Pd2AuSn4 (C2/m)

The starting structure is a calculated one from the Alexandria database (agm003463106).

r2SCAN: meta-GGA DFT (VASP), gave the structure
PBEsol: plane-wave DFT (Quantum ESPRESSO), relaxed for itself
PET-OMat-S: machine-learned potential, relaxed for itself

Computing times, on virtual CPUs of a shared Intel Xeon server
Method | k-points | One run
r2SCAN (VASP) | 10×6×10 | not given
r2SCAN (GPAW) | 10×6×10 | 17 min on 8 CPUs
PBEsol (Quantum ESPRESSO) | 10×6×10 | not given
PET-OMat-S | n/a | under 1 s on 1 CPU
One run is the wall time to compute the 7-atom cell from scratch, at fixed geometry with those k-points, plus any analysis of its bands, orbitals and charges, which differs between methods.

The density of states is a broadened average over interpolated bands, and can be 20% or more from the value at the Fermi level itself.

data_Pd2AuSn4
_symmetry_space_group_name_H-M 'C2/m'
_symmetry_Int_Tables_number 12
_cell_length_a 13.111
_cell_length_b 4.02
_cell_length_c 6.704
_cell_angle_alpha 90
_cell_angle_beta 118.49
_cell_angle_gamma 90
loop_
_atom_site_label
_atom_site_fract_x
_atom_site_fract_y
_atom_site_fract_z
Pd1 0.2521 0 0.2927
Sn1 0.1037 0 0.4739
Sn2 0.3592 0 0.0337
Au1 0 0 0

At 0 K, PET-OMat-S finds no imaginary vibration in a supercell of 56 atoms.

Property | Method and value
Formation energy (eV/atom) | r2SCAN gives −0.287, PBEsol gives −0.360, PET-OMat-S gives −0.339
Volume per atom (Å³) | r2SCAN gives 22.18, PBEsol gives 21.53, PET-OMat-S gives 22.77
Bulk modulus (GPa) | PET-OMat-S gives 73
Density of states at E_F (states/eV per atom) | r2SCAN gives 0.35, PBEsol gives 0.36

It has no band gap in r2SCAN, and the states at the Fermi level are mainly Sn p and Pd d.